Relaxed structures: Ag2Cu3Al2

One point defect at a time was put into Ag2Cu3Al2: Al vacancy (next to 6 Al and 6 Cu); Ag-on-Al antisite (next to 6 Al and 6 Cu); Ag vacancy (next to 9 Ag and 3 Cu). The perfect cell has 28 atoms. Its lattice was held, and the atoms relaxed.

Ag2Cu3Al2 (R3m), relaxed in r2SCAN+D3(BJ):
{"group": "R3m", "cell": {"a": 2.759, "c": 44.538}, "sites": [["Ag", "3a", 0, 0, 0.1478], ["Ag", "3a", 0, 0, 0.4261], ["Al", "3a", 0, 0, 0.2844], ["Al", "3a", 0, 0, 0.7085], ["Cu", "3a", 0, 0, 0.5732], ["Cu", "3a", 0, 0, 0.8632], ["Cu", "3a", 0, 0, 0.9967]]}

A neutral Al vacancy (next to 6 Al and 6 Cu) in Ag2Cu3Al2 (R3m), 28-atom cell, relaxed in r2SCAN (doubtful: the cell, or its vacuum, may be too small for this result):
{"group": "R3m", "cell": {"a": 5.561, "c": 44.839}, "sites": [["Ag", "3a", 0, 0, 0.1483], ["Ag", "3a", 0, 0, 0.4258], ["Ag", "9b", 0.0003, 0.5002, 0.148], ["Ag", "9b", 0.1668, 0.3336, 0.7594], ["Al", "3a", 0, 0, 0.7087], ["Al", "9b", 0.0007, 0.5004, 0.2843], ["Al", "9b", 0.0011, 0.5005, 0.7078], ["Cu", "3a", 0, 0, 0.5741], ["Cu", "3a", 0, 0, 0.8633], ["Cu", "3a", 0, 0, 0.9954], ["Cu", "9b", 0.1668, 0.3336, 0.1972], ["Cu", "9b", 0.1676, 0.3352, 0.9067], ["Cu", "9b", 0.1686, 0.3372, 0.3299]]}

A neutral Al vacancy (next to 6 Al and 6 Cu) in Ag2Cu3Al2 (R3m), 28-atom cell, relaxed in PBEsol (doubtful: the cell, or its vacuum, may be too small for this result):
{"group": "R3m", "cell": {"a": 5.544, "c": 44.427}, "sites": [["Ag", "3a", 0, 0, 0.1481], ["Ag", "3a", 0, 0, 0.4261], ["Ag", "9b", 0.0002, 0.5001, 0.1478], ["Ag", "9b", 0.1668, 0.3335, 0.7597], ["Al", "3a", 0, 0, 0.7089], ["Al", "9b", 0.0007, 0.5003, 0.2843], ["Al", "9b", 0.0009, 0.5004, 0.7084], ["Cu", "3a", 0, 0, 0.5737], ["Cu", "3a", 0, 0, 0.8631], ["Cu", "3a", 0, 0, 0.9957], ["Cu", "9b", 0.1669, 0.3338, 0.1967], ["Cu", "9b", 0.1673, 0.3346, 0.33], ["Cu", "9b", 0.1688, 0.3376, 0.9065]]}

A neutral Al vacancy (next to 6 Al and 6 Cu) in Ag2Cu3Al2 (R3m), 28-atom cell, relaxed in r2SCAN+D3(BJ) (doubtful: the cell, or its vacuum, may be too small for this result):
{"group": "R3m", "cell": {"a": 5.518, "c": 44.538}, "sites": [["Ag", "3a", 0, 0, 0.5741], ["Ag", "3a", 0, 0, 0.8518], ["Ag", "9b", 0.0002, 0.5001, 0.5739], ["Ag", "9b", 0.1668, 0.3335, 0.1854], ["Al", "3a", 0, 0, 0.2914], ["Al", "9b", 0.167, 0.334, 0.049], ["Al", "9b", 0.1671, 0.3343, 0.6254], ["Cu", "3a", 0, 0, 0.0045], ["Cu", "3a", 0, 0, 0.1366], ["Cu", "3a", 0, 0, 0.426], ["Cu", "9b", 0.0016, 0.5008, 0.0036], ["Cu", "9b", 0.0041, 0.502, 0.4265], ["Cu", "9b", 0.1667, 0.3333, 0.4696]]}

A neutral Ag-on-Al antisite (next to 6 Al and 6 Cu) in Ag2Cu3Al2 (R3m), 28-atom cell, relaxed in r2SCAN (doubtful: the cell, or its vacuum, may be too small for this result):
{"group": "R3m", "cell": {"a": 5.561, "c": 44.839}, "sites": [["Ag", "3a", 0, 0, 0.1484], ["Ag", "3a", 0, 0, 0.2848], ["Ag", "3a", 0, 0, 0.4259], ["Ag", "9b", 0.0006, 0.5003, 0.1475], ["Ag", "9b", 0.167, 0.334, 0.7596], ["Al", "3a", 0, 0, 0.7097], ["Al", "9b", 0.0002, 0.5001, 0.2844], ["Al", "9b", 0.0004, 0.5002, 0.7085], ["Cu", "3a", 0, 0, 0.5736], ["Cu", "3a", 0, 0, 0.862], ["Cu", "3a", 0, 0, 0.9964], ["Cu", "9b", 0.0137, 0.5069, 0.5719], ["Cu", "9b", 0.1684, 0.3369, 0.1967], ["Cu", "9b", 0.1734, 0.3469, 0.3313]]}

A neutral Ag-on-Al antisite (next to 6 Al and 6 Cu) in Ag2Cu3Al2 (R3m), 28-atom cell, relaxed in PBEsol (doubtful: the cell, or its vacuum, may be too small for this result):
{"group": "R3m", "cell": {"a": 5.544, "c": 44.427}, "sites": [["Ag", "3a", 0, 0, 0.1481], ["Ag", "3a", 0, 0, 0.2848], ["Ag", "3a", 0, 0, 0.4263], ["Ag", "9b", 0.0005, 0.5002, 0.1473], ["Ag", "9b", 0.167, 0.334, 0.7598], ["Al", "3a", 0, 0, 0.7101], ["Al", "9b", 0.0001, 0.5, 0.709], ["Al", "9b", 0.0002, 0.5001, 0.2843], ["Cu", "3a", 0, 0, 0.5732], ["Cu", "3a", 0, 0, 0.8617], ["Cu", "3a", 0, 0, 0.9966], ["Cu", "9b", 0.0118, 0.5059, 0.5717], ["Cu", "9b", 0.1684, 0.3367, 0.1962], ["Cu", "9b", 0.173, 0.3459, 0.3315]]}

A neutral Ag-on-Al antisite (next to 6 Al and 6 Cu) in Ag2Cu3Al2 (R3m), 28-atom cell, relaxed in r2SCAN+D3(BJ) (doubtful: the cell, or its vacuum, may be too small for this result):
{"group": "R3m", "cell": {"a": 5.518, "c": 44.538}, "sites": [["Ag", "3a", 0, 0, 0.574], ["Ag", "3a", 0, 0, 0.7152], ["Ag", "3a", 0, 0, 0.8517], ["Ag", "9b", 0.0007, 0.5003, 0.5737], ["Ag", "9b", 0.167, 0.3339, 0.1859], ["Al", "3a", 0, 0, 0.2903], ["Al", "9b", 0.1667, 0.3335, 0.049], ["Al", "9b", 0.1669, 0.3337, 0.6247], ["Cu", "3a", 0, 0, 0.0035], ["Cu", "3a", 0, 0, 0.1381], ["Cu", "3a", 0, 0, 0.4265], ["Cu", "9b", 0.0034, 0.5017, 0.1368], ["Cu", "9b", 0.0128, 0.5064, 0.002], ["Cu", "9b", 0.1731, 0.3461, 0.7615]]}

A neutral Ag vacancy (next to 9 Ag and 3 Cu) in Ag2Cu3Al2 (R3m), 28-atom cell, relaxed in r2SCAN (doubtful: the cell, or its vacuum, may be too small for this result):
{"group": "R3m", "cell": {"a": 5.561, "c": 44.839}, "sites": [["Ag", "3a", 0, 0, 0.4268], ["Ag", "9b", 0.0002, 0.5001, 0.148], ["Ag", "9b", 0.1669, 0.3339, 0.7605], ["Al", "3a", 0, 0, 0.2842], ["Al", "3a", 0, 0, 0.7084], ["Al", "9b", 0.1667, 0.3334, 0.6175], ["Al", "9b", 0.1669, 0.3339, 0.0423], ["Cu", "3a", 0, 0, 0.5727], ["Cu", "3a", 0, 0, 0.8628], ["Cu", "3a", 0, 0, 0.9968], ["Cu", "9b", 0.0009, 0.5004, 0.9967], ["Cu", "9b", 0.005, 0.5025, 0.8626], ["Cu", "9b", 0.1673, 0.3346, 0.9061]]}

A neutral Ag vacancy (next to 9 Ag and 3 Cu) in Ag2Cu3Al2 (R3m), 28-atom cell, relaxed in PBEsol (doubtful: the cell, or its vacuum, may be too small for this result):
{"group": "R3m", "cell": {"a": 5.544, "c": 44.427}, "sites": [["Ag", "3a", 0, 0, 0.427], ["Ag", "9b", 0.0002, 0.5001, 0.1478], ["Ag", "9b", 0.167, 0.334, 0.7607], ["Al", "3a", 0, 0, 0.2842], ["Al", "3a", 0, 0, 0.709], ["Al", "9b", 0, 0.5, 0.2841], ["Al", "9b", 0.1669, 0.3338, 0.0428], ["Cu", "3a", 0, 0, 0.5723], ["Cu", "3a", 0, 0, 0.8624], ["Cu", "3a", 0, 0, 0.9971], ["Cu", "9b", 0.0009, 0.5004, 0.9969], ["Cu", "9b", 0.0069, 0.5034, 0.862], ["Cu", "9b", 0.1674, 0.3348, 0.9058]]}

A neutral Ag vacancy (next to 9 Ag and 3 Cu) in Ag2Cu3Al2 (R3m), 28-atom cell, relaxed in r2SCAN+D3(BJ) (doubtful: the cell, or its vacuum, may be too small for this result):
{"group": "R3m", "cell": {"a": 5.518, "c": 44.538}, "sites": [["Ag", "3a", 0, 0, 0.5732], ["Ag", "9b", 0.0009, 0.5004, 0.5727], ["Ag", "9b", 0.1668, 0.3336, 0.1854], ["Al", "3a", 0, 0, 0.2914], ["Al", "3a", 0, 0, 0.7158], ["Al", "9b", 0, 0.5, 0.7159], ["Al", "9b", 0.0004, 0.5002, 0.2909], ["Cu", "3a", 0, 0, 0.0031], ["Cu", "3a", 0, 0, 0.1372], ["Cu", "3a", 0, 0, 0.4275], ["Cu", "9b", 0.0015, 0.5008, 0.4273], ["Cu", "9b", 0.167, 0.334, 0.3366], ["Cu", "9b", 0.1703, 0.3406, 0.471]]}
